Monoclinic Mg3Cd3Se4S2 from first principles

Mg3Cd3Se4S2 was built from MgCdS2 (P3m1; itself made from CdS by substitution) by replacing 66.7% of the S by Se in an ordered pattern.

PBE: plane-wave DFT (VASP), gave the structure
PBE0@PBE: hybrid DFT (GPAW), at the PBE geometry
MACE-MPA-0: machine-learned potential, relaxed for itself

Computing times, on virtual CPUs of a shared server
Method | k-points | One run
PBE (VASP) | 4×4×4 | not given
LAK (VASP) | 4×4×4 | not given
PBE0@PBE (GPAW) | 2×3×3 | 3.7 min on 4 CPUs
MACE-MPA-0 | n/a | under 1 s on 1 CPU
One run is the wall time to compute the 12-atom cell from scratch, at fixed geometry with those k-points, plus any analysis of its bands, orbitals and charges, which differs between methods.

The formation energy's elemental references include the S8 molecule.

{"space_group": "Cm (No. 8)", "abc_angstrom": [7.366, 12.766, 6.895], "angles": [90, 90.02, 90], "sites": [["Mg", "4b", 0.1606, 0.1608, 0.5099], ["Mg", "2a", 0.6782, 0, 0.491], ["Se", "4b", 0.1648, 0.1649, 0.1328], ["S", "2a", 0.6705, 0, 0.1324], ["Se", "4b", 0.0017, 0.335, 0.6132], ["S", "2a", 0.9964, 0, 0.6127], ["Cd", "4b", 0.0051, 0.3383, 0.0016], ["Cd", "2a", 0.9903, 0, 0.987]]}

Property | Method and value
Band gap (eV) | PBE gives 1.49, PBE0@PBE gives 3.03
Formation energy (eV/atom) | PBE gives −0.963, MACE-MPA-0 gives −0.973
Volume per atom (Å³) | PBE gives 27.01, MACE-MPA-0 gives 27.41
Bulk modulus (GPa) | MACE-MPA-0 gives 45
Harmonic-mean electron mass (m_e) | PBE gives 0.148
Harmonic-mean hole mass (m_e) | PBE gives 0.43

In PBE the gap is direct in this ordered cell; the valence edge is mainly Se p and S p; the conduction edge is mainly Cd s and Se s. Local-orbital PBE in the program CP2K has no result, as it failed a test of convergence.

At 0 K, MACE-MPA-0 finds no imaginary vibration in a supercell of 24 atoms.